Relaxed structures from a DFT study of interstitial P in AlN (P63mc)

They can include metastable forms and reference structures, such as a clean host or a free molecule. Learned potentials proposed many of the starting structures, and made any amorphous part.

A periodic cell (Al32N32P, charge -1), relaxed in r2SCAN:
65
Lattice="7.7677 2.6908 -4.9791 -1.5535 8.0724 -4.9791 7.7677 2.6908 4.9791" pbc="T T T"
P 7.783 10.174 -8.425
N 4.631 9.886 -8.027
Al 3.088 8.994 -7.44
Al 6.051 8.877 -7.304
N 7.8 9.126 -7.062
N 4.653 6.272 -5.554
N 7.781 6.335 -5.584
N 10.907 11.687 -5.563
N 3.057 8.974 -5.547
N 6.029 8.945 -5.367
N 9.53 8.934 -5.34
Al 7.777 9.805 -5.239
Al 4.682 4.495 -4.959
Al 7.788 4.524 -4.993
Al 9.371 7.139 -4.95
Al 3.063 7.173 -4.973
Al 6.192 7.155 -4.952
Al 12.495 12.576 -4.977
Al 4.559 9.922 -4.932
Al 11 9.921 -4.931
N 1.662 4.461 -3.118
N 4.691 4.497 -3.071
N 10.938 4.643 -3.069
N 7.715 4.659 -3.083
N 6.217 7.188 -3.095
N 9.345 7.159 -3.084
N 12.45 7.239 -3.086
N 7.766 9.901 -3.074
N 10.951 9.933 -3.065
N 13.933 9.867 -3.11
N 4.594 9.958 -3.07
N 3.164 7.185 -3.048
Al 6.143 8.995 -2.67
Al 9.388 8.984 -2.683
Al 3.165 3.565 -2.498
Al 6.256 3.62 -2.493
Al 0.022 3.722 -2.503
Al 4.716 6.29 -2.483
Al 7.758 6.393 -2.47
Al 10.932 6.375 -2.472
Al 3.093 9.004 -2.475
Al 12.436 8.987 -2.468
Al 9.322 3.976 -2.422
Al 1.77 6.156 -2.307
N 6.145 8.932 -0.787
N 9.409 8.922 -0.795
N 1.544 0.984 -0.728
N 3.147 3.578 -0.604
N 6.221 3.619 -0.596
N 9.327 3.656 -0.569
N 4.718 6.288 -0.604
N 7.795 6.331 -0.58
N 10.917 6.293 -0.592
N 14.007 6.309 -0.575
Al 7.777 9.829 -0.606
Al 3.076 1.79 0.014
Al 4.672 4.517 -0.004
Al 7.753 4.536 0.01
Al 10.917 4.506 -0.003
Al 6.232 7.224 -0.019
Al 9.369 7.214 -0.029
N 10.903 4.497 1.868
N 7.747 4.574 1.882
Al 9.31 3.671 2.371
Al 6.223 3.653 2.503

A periodic cell (Al32N32P, charge -1), relaxed in r2SCAN:
65
Lattice="7.7677 2.6908 -4.9791 -1.5535 8.0724 -4.9791 7.7677 2.6908 4.9791" pbc="T T T"
N 4.711 9.833 -8.056
N 7.691 9.812 -8.071
Al 6.174 8.913 -7.446
N 3.044 9.074 -5.778
N 4.713 6.226 -5.723
Al 3.028 7.198 -5.659
N 7.741 6.23 -5.56
N 6.147 8.929 -5.546
N 9.148 8.862 -5.341
N 10.861 11.829 -5.341
Al 10.793 9.891 -5.244
Al 4.655 4.5 -4.955
Al 6.178 7.138 -4.954
Al 7.756 4.468 -4.938
Al 9.282 7.087 -4.932
Al 4.572 9.782 -4.947
Al 7.656 9.866 -4.931
Al 12.465 12.601 -4.932
P 3.416 6.975 -3.55
N 10.864 4.544 -3.092
N 9.356 7.114 -3.076
N 12.435 7.136 -3.1
N 14 9.846 -3.1
N 7.662 9.902 -3.076
N 4.768 4.315 -3.044
N 7.804 4.441 -3.038
N 1.51 4.48 -3.025
N 6.396 7.133 -3.044
N 4.622 9.871 -3.026
N 10.845 9.86 -3.026
Al 9.216 8.929 -2.679
Al 10.837 11.736 -2.68
Al 12.454 8.931 -2.609
Al 9.381 3.531 -2.491
Al 3.104 3.606 -2.474
Al 10.883 6.308 -2.467
Al 6.176 8.928 -2.474
Al 6.296 3.483 -2.431
Al 4.985 6.069 -2.418
Al 7.88 6.226 -2.43
Al 1.337 6.196 -2.297
Al 3.05 9.163 -2.297
N 2.572 7.461 -2.131
N 9.179 8.935 -0.798
N 1.535 0.884 -0.557
N 3.086 3.593 -0.591
N 9.315 3.568 -0.593
N 4.699 6.233 -0.56
N 10.856 6.322 -0.566
N 13.99 6.291 -0.581
N 6.178 8.95 -0.591
N 6.228 3.54 -0.546
N 7.796 6.256 -0.545
Al 3.103 1.792 -0.021
Al 4.656 4.434 0.005
Al 7.765 4.463 0.023
Al 10.798 4.546 0.049
Al 6.236 7.17 0.005
Al 9.33 7.259 0.033
Al 7.747 9.835 -0.021
N 7.75 4.471 1.911
N 10.77 4.523 1.904
Al 6.22 3.592 2.508
Al 9.282 3.587 2.526
Al 7.746 6.236 2.509

A periodic cell (Al32N32P, charge -2, atomic moments summing to 0.4 μB), relaxed in r2SCAN:
65
Lattice="7.7677 2.6908 -4.9791 -1.5535 8.0724 -4.9791 7.7677 2.6908 4.9791" pbc="T T T"
N 7.707 9.799 -8.079
N 4.706 9.879 -8.037
Al 6.167 8.94 -7.458
N 3.043 9.058 -5.759
N 4.716 6.224 -5.732
N 7.739 6.227 -5.58
Al 3.043 7.189 -5.583
N 6.146 8.941 -5.569
N 9.138 8.857 -5.342
N 10.86 11.842 -5.341
Al 10.786 9.895 -5.232
Al 4.644 4.488 -4.975
Al 7.769 4.461 -4.964
Al 6.182 7.154 -4.974
Al 9.264 7.083 -4.915
Al 4.573 9.771 -4.94
Al 7.651 9.865 -4.932
Al 12.46 12.619 -4.915
P 3.485 6.934 -3.481
N 4.707 4.25 -3.111
N 7.876 4.4 -3.1
N 10.882 4.536 -3.1
N 9.314 7.095 -3.058
N 12.417 7.139 -3.098
N 6.42 7.219 -3.109
N 7.669 9.912 -3.076
N 13.987 9.861 -3.097
N 1.507 4.478 -3.021
N 4.622 9.875 -3.022
N 10.829 9.87 -3.038
Al 9.214 8.921 -2.662
Al 10.842 11.743 -2.663
Al 12.433 8.943 -2.623
Al 9.404 3.517 -2.503
Al 3.091 3.598 -2.479
Al 10.858 6.3 -2.479
Al 6.176 8.945 -2.479
Al 6.294 3.594 -2.412
Al 5.146 5.975 -2.375
Al 7.782 6.173 -2.412
Al 1.35 6.19 -2.298
Al 3.061 9.155 -2.297
N 2.577 7.459 -2.12
N 9.193 8.945 -0.779
N 1.546 0.878 -0.581
N 3.078 3.593 -0.587
N 9.312 3.57 -0.6
N 10.845 6.317 -0.59
N 13.993 6.295 -0.601
N 6.174 8.957 -0.587
N 6.22 3.509 -0.505
N 4.665 6.252 -0.513
N 7.817 6.278 -0.505
Al 3.103 1.791 -0.024
Al 4.657 4.443 0.003
Al 7.749 4.472 0.012
Al 10.797 4.552 0.047
Al 6.227 7.165 0.003
Al 9.34 7.263 0.04
Al 7.748 9.835 -0.024
N 7.743 4.475 1.905
N 10.765 4.513 1.903
Al 6.208 3.596 2.494
Al 9.279 3.588 2.513
Al 7.736 6.244 2.494

A periodic cell (Al78N78P, charge -3), relaxed in r2SCAN:
157
Lattice="10.8748 2.6908 4.9791 6.2141 5.3816 -9.9581 -1.5535 8.0724 9.9581" pbc="T T T"
Al 7.76 6.238 -7.459
N 7.783 6.258 -5.552
N 4.66 6.338 -5.54
N 10.91 6.279 -5.542
Al 4.701 4.466 -5.163
Al 6.221 7.175 -4.986
Al 9.354 7.16 -4.968
Al 12.551 7.25 -4.814
N 13.978 8.065 -3.791
N 4.669 4.478 -3.153
N 6.202 7.178 -3.078
N 9.235 7.155 -3.069
N 10.918 9.837 -3.091
N 7.803 9.851 -3.063
N 7.795 4.484 -3.018
N 12.107 7.013 -2.921
Al 12.591 8.875 -2.601
Al 3.124 3.582 -2.539
Al 6.201 3.59 -2.536
Al 4.651 6.262 -2.541
Al 7.722 6.28 -2.468
Al 13.816 6.348 -2.536
Al 9.376 8.939 -2.487
Al 6.245 8.961 -2.469
Al 15.411 9.096 -2.527
Al 10.682 6.167 -2.393
N 1.584 0.872 -0.562
N 3.122 3.568 -0.617
N 6.212 3.585 -0.623
N 4.669 6.268 -0.617
N 7.761 6.265 -0.58
N 13.934 6.257 -0.562
N 6.253 8.948 -0.572
N 9.349 8.943 -0.577
N 12.459 8.955 -0.61
N 4.694 11.65 -0.605
N 7.805 11.638 -0.575
N 10.903 11.645 -0.591
N 10.804 6.23 -0.506
N 14.005 11.746 -0.514
Al 3.122 1.779 0.02
Al 1.579 4.474 -0.002
Al 4.663 4.478 -0.025
Al 7.768 4.467 -0.014
Al 10.889 4.452 0.029
Al 3.135 7.176 0.006
Al 6.218 7.15 0.007
Al 12.403 7.165 -0.031
Al 7.803 9.847 0.014
Al 10.92 9.84 -0.022
Al 4.699 9.887 0.031
Al 13.982 9.898 -0.03
Al 6.222 12.523 0.037
Al 9.356 12.541 0.01
Al 12.434 12.563 0.027
Al 9.298 7.157 0.05
N 0.027 1.841 1.901
N 3.126 1.779 1.918
N 7.786 4.444 1.862
N 1.588 4.497 1.9
N 4.655 4.48 1.863
N 10.918 4.46 1.901
N 6.271 7.071 1.903
N 9.327 7.143 1.941
N 3.138 7.185 1.91
N 12.428 7.169 1.898
N 4.827 9.684 1.924
N 7.836 9.83 1.928
N 10.904 9.849 1.898
N 13.981 9.878 1.898
N 6.464 12.515 1.926
N 12.466 12.538 1.897
N 9.441 12.559 1.903
N 15.58 12.555 1.921
P 3.506 12.342 2.124
Al 3.124 3.573 2.494
Al 6.216 3.581 2.475
Al 9.346 3.578 2.469
Al 7.804 6.188 2.549
Al 1.591 6.285 2.495
Al 4.678 6.257 2.497
Al 10.898 6.252 2.498
Al 6.333 8.819 2.514
Al 9.379 8.931 2.517
Al 3.146 9.014 2.494
Al 12.455 8.956 2.484
Al 7.959 11.638 2.518
Al 10.949 11.641 2.51
Al 14.02 11.663 2.5
Al 12.429 14.337 2.466
Al 9.365 14.357 2.531
Al 5.217 11.348 2.721
N 6.156 3.621 4.309
N 9.385 3.649 4.296
N 12.401 14.271 4.292
N 0.026 3.602 4.401
N 3.108 3.578 4.393
N 7.795 6.224 4.427
N 1.579 6.274 4.398
N 4.674 6.282 4.397
N 10.907 6.277 4.396
N 6.273 8.917 4.412
N 9.359 8.946 4.411
N 3.135 8.971 4.406
N 12.459 8.962 4.393
N 7.843 11.635 4.417
N 10.909 11.631 4.403
N 14.027 11.654 4.407
N 4.84 11.56 4.571
Al 1.579 4.478 4.996
Al 4.674 4.472 4.973
Al 10.888 4.47 4.986
Al 6.262 7.119 5.014
Al 9.333 7.135 5.003
Al 3.13 7.172 4.988
Al 7.809 9.84 5.006
Al 1.564 9.871 4.977
Al 10.908 9.852 4.996
Al 9.383 12.573 5.015
Al 12.462 12.56 4.982
Al 13.823 15.34 4.98
Al 7.77 4.327 5.148
Al 4.71 9.788 5.054
Al 6.309 12.56 5.058
N 0.036 7.162 6.886
N 3.132 7.152 6.889
N 6.194 7.244 6.902
N 9.377 7.255 6.901
N 1.57 9.841 6.885
N 4.655 9.842 6.931
N 7.773 9.844 6.905
N 10.913 9.872 6.891
N 9.287 12.479 6.91
N 12.418 12.538 6.875
N 7.756 4.837 7.034
Al 4.707 6.239 7.465
Al 1.582 6.257 7.488
Al 10.899 6.299 7.475
Al 0.023 8.948 7.497
Al 3.109 8.941 7.488
Al 6.205 8.989 7.505
Al 9.368 9.008 7.489
Al 7.763 11.616 7.505
Al 10.89 11.664 7.477
Al 7.787 6.495 7.561
N 3.116 8.949 9.377
N 6.223 8.975 9.391
N 9.352 8.982 9.384
N 7.777 11.632 9.39
N 10.89 11.645 9.375
Al 4.659 9.872 9.946
Al 9.361 7.192 9.997
Al 7.786 9.849 9.98
Al 10.906 9.865 9.975
N 4.671 9.868 11.821
N 7.793 9.845 11.853
Al 9.346 8.965 12.48

A periodic cell (Al78N78P, charge -1), relaxed in r2SCAN:
157
Lattice="10.8748 2.6908 4.9791 6.2141 5.3816 -9.9581 -1.5535 8.0724 9.9581" pbc="T T T"
Al 7.79 6.281 -7.467
N 4.711 6.258 -5.677
N 7.784 6.278 -5.573
N 10.884 6.273 -5.587
Al 4.673 4.505 -4.966
Al 6.216 7.168 -4.971
Al 9.337 7.169 -4.984
Al 12.424 7.184 -5.008
N 4.771 4.358 -3.073
N 7.813 4.466 -3.073
N 6.395 7.156 -3.075
N 9.396 7.178 -3.089
N 12.448 7.164 -3.125
N 15.553 7.154 -3.107
N 7.758 9.874 -3.096
N 10.842 9.896 -3.145
N 13.984 9.868 -3.064
Al 15.585 8.942 -2.564
Al 12.363 8.954 -2.607
Al 6.29 3.507 -2.485
Al 3.126 3.612 -2.488
Al 7.889 6.263 -2.479
Al 10.92 6.278 -2.484
Al 13.992 6.303 -2.472
Al 6.207 8.958 -2.493
Al 9.314 8.976 -2.519
Al 5.01 6.089 -2.401
N 12.335 8.951 -0.756
N 13.956 11.759 -0.759
N 1.577 0.911 -0.604
N 3.111 3.586 -0.581
N 6.228 3.589 -0.586
N 4.695 6.27 -0.566
N 7.789 6.276 -0.581
N 10.895 6.285 -0.583
N 13.985 6.315 -0.572
N 6.218 8.982 -0.588
N 9.305 8.963 -0.624
N 4.708 11.72 -0.591
N 7.789 11.668 -0.599
N 10.887 11.661 -0.618
Al 13.934 9.9 -0.508
Al 3.006 7.242 -0.24
Al 3.129 1.793 -0.008
Al 4.657 4.484 0.016
Al 7.778 4.485 0.004
Al 10.884 4.493 0.006
Al 6.226 7.194 0.015
Al 9.337 7.181 0.001
Al 12.439 7.233 0.02
Al 7.774 9.871 -0.017
Al 10.86 9.858 -0.035
Al 6.252 12.585 0
Al 9.349 12.551 0.004
Al 1.524 4.395 0.071
Al 4.727 9.947 0.067
P 14.224 9.74 1.616
N 3.084 7.194 1.812
N 10.779 9.824 1.848
N 12.419 12.672 1.847
N 0.028 1.79 1.873
N 3.129 1.782 1.891
N 6.199 1.83 1.89
N 4.651 4.489 1.906
N 7.765 4.489 1.904
N 10.871 4.469 1.9
N 12.391 7.146 1.926
N 6.216 7.188 1.906
N 9.308 7.164 1.903
N 4.694 9.898 1.95
N 7.745 9.875 1.881
N 9.373 12.533 1.903
N 6.245 12.568 1.899
N 15.546 12.622 1.928
N 1.552 4.433 1.955
Al 1.559 6.277 2.426
Al 4.619 6.309 2.422
Al 3.107 8.974 2.426
Al 3.113 3.569 2.499
Al 6.203 3.609 2.486
Al 9.319 3.595 2.492
Al 10.854 6.245 2.493
Al 7.755 6.279 2.488
Al 6.216 8.981 2.496
Al 9.265 8.967 2.475
Al 10.981 11.604 2.492
Al 4.687 11.678 2.506
Al 7.8 11.661 2.484
Al 9.341 14.33 2.475
Al 12.41 14.412 2.472
Al 12.192 8.876 2.664
Al 13.95 11.925 2.664
N 13.256 10.292 2.908
N 4.639 6.297 4.332
N -0.029 3.579 4.407
N 3.1 3.577 4.387
N 6.205 3.608 4.388
N 9.315 3.583 4.394
N 10.851 6.231 4.381
N 1.552 6.277 4.355
N 7.761 6.278 4.39
N 3.101 8.981 4.357
N 6.214 8.977 4.381
N 9.283 8.973 4.373
N 10.903 11.649 4.407
N 4.676 11.672 4.396
N 7.784 11.66 4.387
N 12.417 14.389 4.367
N 12.258 8.82 4.58
N 14.028 11.895 4.578
Al 4.635 4.513 4.93
Al 3.092 7.189 4.942
Al 6.189 7.183 4.927
Al 1.538 4.488 4.959
Al 7.768 4.486 4.97
Al 10.883 4.464 4.963
Al 9.333 7.182 4.95
Al 1.561 9.887 4.968
Al 4.654 9.868 4.953
Al 7.756 9.868 4.979
Al 10.819 9.856 5.042
Al 6.232 12.559 4.98
Al 9.342 12.553 4.97
Al 12.412 12.619 5.042
Al 13.991 15.234 4.961
N 3.103 7.183 6.849
N 6.189 7.183 6.81
N 9.35 7.188 6.836
N 0.026 7.201 6.862
N 4.684 9.822 6.855
N 1.567 9.883 6.87
N 7.777 9.857 6.878
N 10.845 9.884 6.926
N 9.335 12.56 6.877
N 12.403 12.591 6.926
Al 7.764 6.344 7.349
Al 4.654 6.289 7.438
Al 6.225 8.954 7.448
Al 1.561 6.283 7.455
Al 10.863 6.263 7.487
Al 0.022 8.985 7.454
Al 3.113 8.969 7.454
Al 9.322 8.96 7.491
Al 7.803 11.647 7.472
Al 10.876 11.669 7.495
N 6.216 8.997 9.341
N 3.123 8.965 9.359
N 9.319 8.961 9.383
N 7.781 11.665 9.37
N 10.877 11.671 9.385
Al 6.221 7.2 9.925
Al 10.882 9.864 9.94
Al 9.278 7.151 9.981
Al 4.667 9.871 9.953
Al 7.774 9.87 9.957
N 7.776 9.891 11.859
Al 9.356 9.023 12.449

A periodic cell (Al78N78P, charge +1), relaxed in r2SCAN:
157
Lattice="10.8748 2.6908 4.9791 6.2141 5.3816 -9.9581 -1.5535 8.0724 9.9581" pbc="T T T"
Al 7.779 6.264 -7.42
N 10.883 6.363 -5.617
N 4.671 6.279 -5.532
N 7.778 6.259 -5.515
Al 9.32 7.198 -4.955
Al 4.646 4.486 -4.947
Al 7.733 4.49 -4.898
Al 6.214 7.183 -4.929
Al 12.438 7.189 -4.921
N 4.608 4.489 -3.051
N 9.311 7.217 -3.075
N 7.548 4.579 -2.965
N 6.189 7.228 -3.034
N 12.414 7.164 -3.034
N 15.547 7.176 -3.037
N 13.984 9.847 -3.05
N 7.764 9.885 -3.04
N 10.874 9.87 -3.033
Al 3.073 3.583 -2.464
Al 10.819 6.201 -2.474
Al 4.652 6.289 -2.461
Al 13.984 6.277 -2.468
Al 6.201 9.009 -2.452
Al 9.322 8.985 -2.458
Al 12.427 8.951 -2.464
Al 15.54 8.965 -2.453
Al 6.1 3.567 -2.412
Al 7.746 6.389 -2.397
P 9.028 4.376 -1.966
N 3.09 3.573 -0.566
N 4.647 6.277 -0.56
N 10.881 6.282 -0.552
N 13.983 6.269 -0.565
N 9.315 8.967 -0.55
N 12.439 8.969 -0.57
N 4.663 11.675 -0.552
N 13.99 11.665 -0.578
N 1.553 0.874 -0.546
N 6.166 3.599 -0.526
N 7.707 6.327 -0.49
N 6.211 8.995 -0.543
N 7.77 11.657 -0.532
N 10.873 11.667 -0.549
N 9.158 3.663 -0.397
Al 3.094 1.789 0.027
Al 1.55 4.473 0.024
Al 4.611 4.489 0.043
Al 3.106 7.18 0.019
Al 9.314 7.17 0.037
Al 12.432 7.178 0.014
Al 4.659 9.885 0.029
Al 7.771 9.866 0.049
Al 10.888 9.857 0
Al 13.985 9.87 0.019
Al 9.322 12.553 0.045
Al 10.881 4.524 0.079
Al 6.162 7.21 0.05
Al 6.22 12.547 0.062
Al 7.605 4.567 0.194
N 0.02 1.763 1.941
N 3.093 1.799 1.92
N 1.548 4.485 1.922
N 4.645 4.478 1.938
N 10.867 4.472 1.947
N 9.314 7.146 1.926
N 3.102 7.172 1.924
N 6.187 7.168 1.939
N 12.412 7.169 1.918
N 10.893 9.85 1.884
N 4.674 9.875 1.924
N 13.981 9.878 1.916
N 12.459 12.585 1.881
N 15.531 12.591 1.921
N 7.717 4.504 2.032
N 7.779 9.852 1.986
N 6.243 12.531 1.985
N 9.328 12.552 1.978
Al 10.939 11.64 2.428
Al 3.092 3.591 2.522
Al 9.3 3.597 2.539
Al 1.552 6.273 2.508
Al 4.641 6.266 2.53
Al 10.872 6.271 2.523
Al 6.184 8.95 2.491
Al 9.368 8.936 2.468
Al 3.153 8.959 2.53
Al 12.443 8.961 2.496
Al 4.66 11.654 2.537
Al 13.992 11.67 2.501
Al 9.323 14.394 2.466
Al 12.433 14.36 2.516
Al 6.178 3.577 2.565
Al 7.748 6.302 2.554
Al 7.788 11.64 2.558
N 9.388 8.908 4.347
N 10.984 11.616 4.293
N 0.003 3.59 4.424
N 3.088 3.602 4.414
N 6.204 3.591 4.449
N 9.318 3.584 4.428
N 10.888 6.246 4.415
N 1.533 6.29 4.409
N 4.635 6.258 4.426
N 7.766 6.288 4.442
N 6.143 8.911 4.375
N 12.45 8.949 4.398
N 3.095 8.958 4.43
N 4.667 11.649 4.442
N 14.009 11.662 4.399
N 12.43 14.352 4.417
N 7.849 11.604 4.614
Al 7.758 9.623 4.826
Al 9.545 12.671 4.764
Al 10.912 9.849 4.946
Al 1.544 4.496 5.017
Al 4.644 4.475 5.029
Al 7.766 4.481 5.015
Al 10.879 4.463 5.021
Al 6.184 7.131 5.02
Al 9.35 7.133 5.01
Al 3.092 7.166 5.019
Al 1.544 9.866 5.012
Al 4.64 9.854 5.022
Al 12.473 12.553 4.998
Al 13.982 15.251 5.025
Al 8.425 11.294 6.506
N 9.726 12.62 6.591
N 7.846 9.586 6.705
N 9.361 7.097 6.903
N -0.004 7.179 6.905
N 3.098 7.169 6.919
N 6.204 7.152 6.911
N 1.54 9.857 6.912
N 4.659 9.863 6.921
N 10.858 9.869 6.867
N 12.538 12.558 6.897
Al 10.902 6.239 7.507
Al 1.546 6.284 7.516
Al 4.654 6.275 7.507
Al 7.771 6.254 7.482
Al 9.369 8.858 7.49
Al -0.006 8.957 7.517
Al 3.096 8.955 7.505
Al 6.233 8.957 7.459
Al 11.022 11.667 7.475
N 3.104 8.963 9.412
N 6.215 8.991 9.354
N 9.3 8.992 9.377
N 10.839 11.672 9.371
Al 6.229 7.189 9.949
Al 9.319 7.181 9.984
Al 4.659 9.871 9.981
Al 7.737 9.862 9.989
Al 10.86 9.876 9.985
N 4.675 9.876 11.87
N 7.761 9.886 11.881
Al 9.314 8.991 12.483

A periodic cell (Al78N78P, charge +3), relaxed in r2SCAN:
157
Lattice="10.8748 2.6908 4.9791 6.2141 5.3816 -9.9581 -1.5535 8.0724 9.9581" pbc="T T T"
Al 7.894 6.224 -8.294
P 6.213 5.959 -6.494
N 10.806 6.269 -5.576
N 4.881 6.316 -5.492
N 7.542 6.313 -5.486
Al 9.286 7.186 -4.987
Al 12.38 7.155 -4.983
Al 4.668 4.412 -4.893
Al 6.213 7.428 -4.647
Al 15.399 8.917 -3.315
N 15.469 7.094 -3.203
N 9.289 7.158 -3.088
N 12.404 7.167 -3.08
N 7.763 9.857 -3.065
N 10.856 9.855 -3.081
N 4.673 4.499 -3.034
N 7.771 4.492 -3.015
N 6.218 7.223 -2.872
Al 3.106 3.615 -2.478
Al 10.857 6.269 -2.471
Al 13.949 6.258 -2.489
Al 9.316 8.959 -2.477
Al 12.402 8.959 -2.501
Al 6.22 3.58 -2.439
Al 4.65 6.283 -2.409
Al 7.781 6.273 -2.395
Al 6.216 9.038 -2.369
N 3.11 3.633 -0.596
N 10.88 6.274 -0.554
N 14 6.296 -0.577
N 9.347 8.955 -0.582
N 12.481 8.97 -0.605
N 4.653 11.616 -0.637
N 7.823 11.625 -0.624
N 10.896 11.647 -0.595
N 14.009 11.651 -0.604
N 6.216 3.592 -0.546
N 4.654 6.296 -0.538
N 7.777 6.279 -0.517
N 6.224 9.002 -0.507
N 1.59 0.885 -0.415
Al 3.255 1.872 -0.081
Al 6.239 12.396 -0.1
Al 1.565 4.522 0.022
Al 4.671 4.513 0.03
Al 3.099 7.188 0.043
Al 6.214 7.192 0.036
Al 9.333 7.182 0.035
Al 12.437 7.185 0.004
Al 7.81 9.853 0.038
Al 10.901 9.861 0.003
Al 14.008 9.883 -0.02
Al 9.351 12.541 -0.004
Al 12.439 12.54 -0.002
Al 7.766 4.489 0.053
Al 10.876 4.491 0.06
Al 4.646 9.848 0.055
N 3.173 1.833 1.824
N 6.268 12.473 1.776
N 1.542 4.484 1.916
N 4.647 4.498 1.914
N 3.102 7.189 1.933
N 6.205 7.196 1.924
N 9.329 7.186 1.924
N 12.437 7.188 1.902
N 4.65 9.907 1.942
N 7.789 9.864 1.928
N 10.89 9.861 1.901
N 14.015 9.855 1.877
N 12.437 12.533 1.892
N 15.539 12.545 1.908
N 9.329 12.554 1.895
N -0.003 1.752 2.017
N 7.759 4.489 1.968
N 10.875 4.476 2.049
Al 3.101 3.602 2.491
Al 6.179 3.574 2.477
Al 9.281 3.572 2.51
Al 1.553 6.297 2.513
Al 4.659 6.293 2.506
Al 7.759 6.317 2.488
Al 10.881 6.332 2.491
Al 3.104 8.987 2.519
Al 6.21 8.995 2.507
Al 9.336 8.979 2.514
Al 12.441 8.984 2.497
Al 7.793 11.648 2.498
Al 4.655 11.733 2.516
Al 10.879 11.65 2.495
Al 13.985 11.652 2.505
Al 9.329 14.336 2.487
Al 12.396 14.317 2.469
N -0.004 3.649 4.429
N 3.065 3.576 4.384
N 6.152 3.561 4.367
N 1.55 6.297 4.413
N 4.659 6.272 4.404
N 7.761 6.32 4.38
N 10.877 6.322 4.405
N 3.1 8.976 4.421
N 6.217 8.978 4.408
N 9.323 8.984 4.413
N 12.431 8.987 4.4
N 7.744 11.678 4.401
N 10.85 11.656 4.396
N 13.975 11.66 4.406
N 12.358 14.308 4.354
N 4.662 11.618 4.455
N 9.28 3.576 4.565
Al 10.873 4.538 4.721
Al 7.61 4.56 4.887
Al 13.942 15.088 4.877
Al 1.561 4.527 5.004
Al 4.62 4.479 4.981
Al 3.114 7.182 4.981
Al 6.199 7.196 4.988
Al 9.305 7.207 4.998
Al 4.665 9.831 5.011
Al 1.558 9.871 5.005
Al 7.766 9.871 5.001
Al 10.872 9.875 5.004
Al 12.399 12.527 4.996
Al 9.307 12.55 5.002
Al 6.212 12.48 5.08
N 7.687 4.522 6.796
N 0.012 7.177 6.928
N 3.122 7.175 6.873
N 6.215 7.182 6.886
N 9.324 7.171 6.896
N 1.561 9.876 6.929
N 4.676 9.872 6.907
N 7.769 9.877 6.906
N 10.871 9.868 6.909
N 12.409 12.544 6.9
N 9.312 12.554 6.905
Al 1.595 6.266 7.454
Al 4.668 6.271 7.466
Al 7.76 6.29 7.462
Al 10.871 6.334 7.521
Al 0.04 8.955 7.484
Al 3.139 8.956 7.458
Al 6.224 8.968 7.49
Al 9.319 8.983 7.492
Al 7.778 11.659 7.526
Al 10.863 11.659 7.504
N 3.154 8.951 9.346
N 6.237 8.961 9.392
N 9.32 8.994 9.404
N 7.772 11.673 9.437
N 10.869 11.678 9.424
Al 9.302 7.213 9.977
Al 4.688 9.857 9.964
Al 7.764 9.875 9.989
Al 10.88 9.881 9.984
N 4.654 9.858 11.855
N 7.755 9.867 11.909
Al 9.317 8.95 12.421
